Computed properties of Ag5Si (C2/m)

Ag5Si was derived from Cu5Ge (C2/m) by replacing Ge by Si, then replacing Cu by Ag.

The geometry is from r2SCAN (VASP, 500 eV cutoff) under symmetry constraints. Values from PBEsol (VASP) and the machine-learned potential SevenNet-l3i5 follow a separate relaxation.

Computing times, on virtual CPUs of a shared Intel Xeon server
Method | k-points | One run
r2SCAN (VASP) | 12×12×9 | 3.2 min on 16 CPUs
PBEsol (VASP) | 12×12×9 | 2.2 min on 4 CPUs
SevenNet-l3i5 | n/a | under 1 s on 1 CPU
One run is the wall time to compute the 6-atom cell from scratch, at fixed geometry with those k-points, plus any analysis of its bands, orbitals and charges, which differs between methods.

The cell's proportions changed by 23% as it relaxed. The density of states is a broadened average over interpolated bands, and can be 20% or more from the value at the Fermi level itself.

The crystal is monoclinic, C2/m (No. 12), with a = 9.351 Å, b = 4.404 Å, c = 5.637 Å, β = 119.0°. Its sites are Ag 2a (0, 0, 0), 4i (0.308, 0, 0.678), 4i (0.361, 0, 0.208); Si 2c (0, 0, 1/2).

At 0 K, SevenNet-l3i5 finds a vibration that is very soft or unstable. In r2SCAN it is unstable against its elements.

Property | Method and value
Formation energy (eV/atom) | r2SCAN gives 0.129, PBEsol gives 0.064, SevenNet-l3i5 gives 0.089
Volume per atom (Å³) | r2SCAN gives 16.91, PBEsol gives 16.28, SevenNet-l3i5 gives 17.58
Bulk modulus (GPa) | SevenNet-l3i5 gives 87
Density of states at E_F (states/eV per atom) | r2SCAN gives 0.24, PBEsol gives 0.26

It has no band gap in r2SCAN, and the states at the Fermi level are mainly Ag d and Ag p.

A sample of this composition has been made, with a cell that fits P63/mmc (Klement, 1965).